Crystal record: LiNiGeO4 (Cmcm)

The starting structure is that of LiVSiO4 (Cmcm), with V replaced by Ni, and Si replaced by Ge.

VASP relaxed the atoms and the lattice in PBE+U, with PBE PAW potentials (Li_sv, O, Ni_pv, Ge_d), a 520 eV cutoff, Gaussian smearing of 0.05 eV, U = 6.2 eV on Ni d and 5×5×4 k-points along the computed cell's own vectors. r2SCAN was run once at that geometry, with no U, from the same starting spins. The spins are collinear and spin–orbit coupling is left out, so no moment has an orbital part. An atom's moment is the part within a sphere round it, so the atoms' moments needn't add up to the cell's. In a test, such moments on V to Ni lay typically 0.2 to 0.4 μB from measured ordered moments. In a test, a search of spin orders like the one below ended with antiparallel spins for three in four known antiferromagnets, and with parallel ones for seven in eight ferromagnets.

Computing times, on virtual CPUs of a shared server
Method | k-points | Work | Runs | Total CPU time
PBE+U (VASP) | 5×5×4 | 1 cell of 14 atoms, relaxed | 16 | 12 h
r2SCAN (VASP) | 5×5×4 | 1 cell of 14 atoms, fixed geometry | 1 | 56 min
A total includes any relaxation, mostly from another method's geometry, and further runs for band edges, spin states, other properties or references, whose cells and meshes can differ.

In a metal, r2SCAN tends to overstate moments. The PBE+U formation energy is against the pure elements, each relaxed by the same method but with no U on Ni. It includes the fitted corrections of Wang et al. (2021) that the Materials Project uses: −0.687 eV for each O and −2.541 eV for each Ni. In a test on known compounds, such values lay typically 0.05 eV per atom from measured enthalpies, and over 0.18 in one case of ten. It doesn't show whether the crystal is stable against other compounds.

The crystal is orthorhombic (Cmcm). Its 14-atom cell in fractional coordinates:
a, b, c = 5.175, 5.175, 6.177 Å; α, β, γ = 90°, 90°, 117.51°
Li 0.656 0.344 0.25
Li 0.344 0.656 0.75
O 0.2366 0.2657 0.25
O 0.2657 0.2366 0.75
O 0.7634 0.7343 0.75
O 0.7343 0.7634 0.25
O 0.2356 0.7644 0.0134
O 0.7644 0.2356 0.5134
O 0.2356 0.7644 0.4866
O 0.7644 0.2356 0.9866
Ni 0 0 0
Ni 0 0 0.5
Ge 0.6521 0.3479 0.75
Ge 0.3479 0.6521 0.25

Spin moments in μB, in the same order of atoms:
PBE+U: 0.00 0.00 −0.06 −0.06 −0.06 −0.06 0.27 0.27 0.27 0.27 1.71 1.71 0.01 0.01
r2SCAN: 0.00 0.00 0.00 0.00 0.00 0.00 −0.19 −0.19 −0.19 −0.19 1.38 1.38 0.03 0.03

Property | Method and value
Net spin moment of the 14-atom cell | PBE+U gives 4.42 μB, r2SCAN gives 2.00 μB
Formation energy | PBE+U gives −1.739 eV/atom
Volume | PBE+U gives 10.48 Å³ per atom

In PBE+U the state given has parallel spins, and no gap or one of under 0.1 eV. Its spins started with sizes of 1 μB on Ni. The crystal was first relaxed from a start with parallel spins, and two other patterns of signs were then tried at that geometry. The first state is the one given. The nearest other had antiparallel spins that cancel, and lay 31 meV per atom of Ni above it. An order that wasn't tried may lie lower. The relaxation kept the symmetry of the atoms and their starting spins. Any distortions of under 0.02 Å were then averaged out. r2SCAN reached another spin state than PBE+U did.